Sc3CoB4 (Immm)

The starting structure is that of Sc3IrC4 (C2/m), with Ir replaced by Co, and C replaced by B.

VASP relaxed the atoms and the lattice in PBE, with PBE PAW potentials (B, Sc_sv, Co), a 520 eV cutoff, Gaussian smearing of 0.1 eV and 5×5×5 k-points along the computed cell's own vectors. The spins are collinear and spin–orbit coupling is left out, so no moment has an orbital part. An atom's moment is the part within a sphere round it, so the atoms' moments needn't add up to the cell's.

Computing times, on virtual CPUs of a shared Intel Xeon server
Method | k-points | Work | Runs | Total CPU time
PBE (VASP) | 5×5×5 | 1 cell of 16 atoms, relaxed | 15 | 4.5 h
A total includes any relaxation, mostly from another method's geometry, and further runs for band edges, spin states, other properties or references, whose cells and meshes can differ.

A machine-learned potential finds that the relaxed structure, once disturbed, distorts and gains about 24 meV per atom or more. The atoms moved far, or the cell changed much in shape, as it relaxed. So its bonds may not be those of the starting structure. The PBE formation energy is against the pure elements, each relaxed by the same method, and has no fitted corrections. In a test on known compounds, such values lay typically 0.05 eV per atom from measured enthalpies, and over 0.18 in one case of ten. It doesn't show whether the crystal is stable against other compounds.

The crystal is orthorhombic, Immm (No. 71), with a = 3.974 Å, b = 5.131 Å, c = 10.246 Å. These and the sites are of the conventional cell, and the computed one has 16 atoms.

Element | Site | Position | Spin moment in PBE (μB)
B | 8l | 0, 0.1705, 0.4039 | 0.00
Sc | 2d | 0, 1/2, 0 | 0.00
Sc | 4i | 0, 0, 0.1861 | 0.00
Co | 2b | 1/2, 0, 0 | 0.00

Net spin moment of the 16-atom cell: PBE gives 0.00 μB
Formation energy: PBE gives −0.334 eV/atom
Volume: PBE gives 13.06 Å³ per atom

In PBE the state given has no atom with a moment of 0.1 μB or more, and no gap or one of under 0.1 eV. Its spins started with sizes of 2.5 μB on Co. The crystal was first relaxed from a start with parallel spins, and one other pattern of signs was then tried at that geometry. That ended with much the same moments as the first. An order that wasn't tried may lie lower. The relaxation kept the symmetry of the atoms and their starting spins. Any distortions of under 0.02 Å were then averaged out. The crystal started in the space group C2/m and ended in Immm.